Mg3Au2InGe3 (Cm)

Mg3Au2InGe3 was derived from Mg3Au2Ga4 (C2/m) by replacing Ga by Ge, then replacing 25% of the Ge by In in an ordered pattern.

PBEsol: plane-wave DFT (our DFT code), gave the structure
HSE06: hybrid DFT (our DFT code), relaxed for itself
MACE-MPA-0: machine-learned potential, relaxed for itself

Computing times, on virtual CPUs of a shared AMD EPYC server
Method | k-points | One run
PBEsol (our DFT code) | 8×8×4 | 80 s on 1 CPU
r2SCAN (VASP) | 8×8×4 | not given
HSE06 (our DFT code) | 8×8×4 | 74 s on 8 CPUs
MACE-MPA-0 | n/a | under 1 s on 1 CPU
One run is the wall time to compute the 9-atom cell from scratch, at fixed geometry with those k-points, plus any analysis of its bands, orbitals and charges, which differs between methods.

HSE06 tends to make a metal's bands too wide and its moments too large, so a GGA is often nearer to measurement. The density of states is a broadened average over interpolated bands, and can be 20% or more from the value at the Fermi level itself.

The crystal is monoclinic, Cm (No. 8), with a = 11.997 Å, b = 3.944 Å, c = 8.493 Å, β = 115.9°. Its sites are Mg 2a (0.0045, 0, 0.001), 2a (0.3002, 0, 0.392), 2a (0.7036, 0, 0.614); In 2a (0.9954, 0, 0.344); Ge 2a (0.9996, 0, 0.668), 2a (0.2350, 0, 0.889), 2a (0.7545, 0, 0.090); Au 2a (0.3871, 0, 0.749), 2a (0.6201, 0, 0.254).

At 0 K, MACE-MPA-0 finds no imaginary vibration in a supercell of 72 atoms.

Property | PBEsol | HSE06 | MACE-MPA-0
Formation energy (eV/atom) | −0.227 | −0.189 | −0.209
Volume per atom (Å³) | 20.08 | 20.39 | 20.81
Bulk modulus (GPa) | n/a | n/a | 57
Density of states within 0.4 eV of E_F (states/eV per atom) | 0.32 | 0.27 | n/a

It has no band gap in PBEsol. It has none in HSE06 either.